Crystal record: CaMgFe4O8 (R3m)

CaMgFe4O8 was modelled from CaZnFe4O8 (R3m; itself made from MgZnFe4O8 by substitution) by replacing Zn by Mg.

Method
We optimised the atoms and lattice with plane-wave PBE in VASP, keeping the symmetry. We then ran local-orbital PBE+U (GPAW; U = 5.0 eV on Cu 3d, U = 4.0 eV on Fe 3d) on the result. For comparison we relaxed it with the machine-learned potential PET-OMat-S.

Computing times, on virtual CPUs of a shared server
Method | k-points | One run
PBE (VASP) | 7×7×7 | not given
PBE+U (GPAW) | 7×7×7 | 19 min on 4 CPUs
PET-OMat-S | n/a | under 1 s on 1 CPU
One run is the wall time to compute the 14-atom cell from scratch, at fixed geometry with those k-points, plus any analysis of its bands, orbitals and charges, which differs between methods.

Bulk CaMgFe4O8 was computed with one antiparallel order, which can lower its symmetry. At its relaxed geometry under PBE, the parallel order ends about 255 meV per magnetic atom higher, and no other order was tried.

Properties
Property | Method and value
Band gap (eV) | PBE gives 0.00, PBE+U gives 1.20
Formation energy (eV/atom) | PBE gives −1.655
Spin moment per atom (μB) | PBE gives 0.58, PBE+U gives 0.71
Volume per atom (Å³) | PBE gives 11.34, PET-OMat-S gives 11.79
Bulk modulus (GPa) | PET-OMat-S gives 142

It has no band gap in PBE, and the states at the Fermi level are mainly Fe d.

Stability
At 0 K, PET-OMat-S finds no imaginary vibration at the zone centre.

Structure
data_CaMgFe4O8
_symmetry_space_group_name_H-M 'R3m'
_symmetry_Int_Tables_number 160
_cell_length_a 5.967
_cell_length_b 5.967
_cell_length_c 15.443
_cell_angle_alpha 90
_cell_angle_beta 90
_cell_angle_gamma 120
loop_
_atom_site_label
_atom_site_fract_x
_atom_site_fract_y
_atom_site_fract_z
O1 0 0 0.875
O2 0.352 0.176 0.0584
O3 0 0 0.3674
O4 0.1701 0.3402 0.1936
Ca1 0 0 0.6255
Fe1 0.5015 0.003 0.1252
Fe2 0 0 0.2432
Mg1 0 0 0.0071